Relaxed structures: Pb5S2SeTe2

In Pb5S2SeTe2, every Pb atom was replaced by Ge, Cd or Sn. Each began in the structure of Pb5S2SeTe2, and the atoms and the lattice relaxed within its symmetry.

Cd5S2SeTe2 (C2/m), unstable to distortion according to a learned potential, relaxed in PBEsol:
{"group": "C2/m", "cell": {"a": 13.426, "b": 3.999, "c": 9.952, "beta": 119.79}, "sites": [["Cd", "2b", 0, 0.5, 0], ["Cd", "4i", 0.1077, 0, 0.4112], ["Cd", "4i", 0.2112, 0.5, 0.7748], ["S", "4i", 0.2055, 0.5, 0.3168], ["Se", "2d", 0, 0.5, 0.5], ["Te", "4i", 0.1007, 0, 0.8958]]}
